Relaxed structures: Cs5KAs2

Superlattices of Cs5KAs2 and Cs5KSb2 were built with (0001) interfaces. Each has n planes of As and then n of Sb, and n was varied. Each stands free: its atoms and lattice relaxed, so the two kinds of layer share one in-plane lattice. The two pure crystals are given unstrained, in the same structure.

Cs5KSbAs (P-6m2), 1 + 1 superlattice, relaxed in PBEsol (VASP):
{"group": "P-6m2", "cell": {"a": 6.249, "c": 11.406}, "sites": [["As", "1f", "2/3", "1/3", 0.5], ["Cs", "1a", 0, 0, 0], ["Cs", "2h", "1/3", "2/3", 0.3363], ["Cs", "2i", "2/3", "1/3", 0.1712], ["K", "1b", 0, 0, 0.5], ["Sb", "1c", "1/3", "2/3", 0]]}

Cs5KSbAs (P3m1), 2 + 2 superlattice, relaxed in PBEsol (VASP):
{"group": "P3m1", "cell": {"a": 6.217, "c": 22.879}, "sites": [["As", "1b", "1/3", "2/3", 0.5027], ["As", "1c", "2/3", "1/3", 0.7466], ["Cs", "1a", 0, 0, 0.0003], ["Cs", "1a", 0, 0, 0.5028], ["Cs", "1b", "1/3", "2/3", 0.1689], ["Cs", "1b", "1/3", "2/3", 0.34], ["Cs", "1b", "1/3", "2/3", 0.6629], ["Cs", "1b", "1/3", "2/3", 0.8273], ["Cs", "1c", "2/3", "1/3", 0.0801], ["Cs", "1c", "2/3", "1/3", 0.4227], ["Cs", "1c", "2/3", "1/3", 0.5863], ["Cs", "1c", "2/3", "1/3", 0.9102], ["K", "1a", 0, 0, 0.2533], ["K", "1a", 0, 0, 0.747], ["Sb", "1b", "1/3", "2/3", 0.9963], ["Sb", "1c", "2/3", "1/3", 0.2528]]}
